Crystal record: TiSiO4 (C2221)

TiSiO4 was derived from SnSiO4 (P21; itself made from SiO2 by substitution) by replacing Sn by Ge, then replacing Ge by Ti.

Method
The geometry is from PBE (VASP, 520 eV cutoff) under symmetry constraints. Single-point runs followed with r2SCAN+rVV10 (VASP). Values from the machine-learned potential SevenNet-0 follow a separate relaxation.

Computing times, on virtual CPUs of a shared server
Method | k-points | One run
PBE (VASP) | 3×3×3 | 4 min on 2 CPUs
r2SCAN+rVV10 (VASP) | 3×3×3 | 6.4 min on 6 CPUs
SevenNet-0 | n/a | under 1 s on 1 CPU
One run is the wall time to compute the 24-atom cell from scratch, at fixed geometry with those k-points, plus any analysis of its bands, orbitals and charges, which differs between methods.

Structure
{"space_group": "C2221 (No. 20)", "abc_angstrom": [10.918, 10.971, 7.798], "angles": [90, 90, 90], "sites": [["O", "4a", 0.5664, 0, 0], ["O", "8c", 0.2584, 0.4036, 0.2227], ["O", "4a", 0.1333, 0, 0], ["O", "8c", 0.1391, 0.7602, 0.0481], ["O", "4b", 0, 0.3146, 0.25], ["O", "4b", 0, 0.0974, 0.75], ["Si", "8c", 0.1273, 0.1076, 0.8569], ["Ti", "8c", 0.1202, 0.3627, 0.1054]]}

Ti has 4 O at 1.81 to 1.82 Å; Si has 4 O at 1.62 to 1.63 Å.

Stability
At 0 K, SevenNet-0 finds no imaginary vibration at the zone centre.

Properties
Band gap (eV): PBE gives 3.80, r2SCAN+rVV10 gives 4.22
Formation energy (eV/atom): PBE gives −2.913, SevenNet-0 gives −2.943
Volume per atom (Å³): PBE gives 19.46, SevenNet-0 gives 19.48
Bulk modulus (GPa): SevenNet-0 gives 15

In PBE the gap is nearly direct; the valence edge is mainly O p; the conduction edge is mainly Ti d.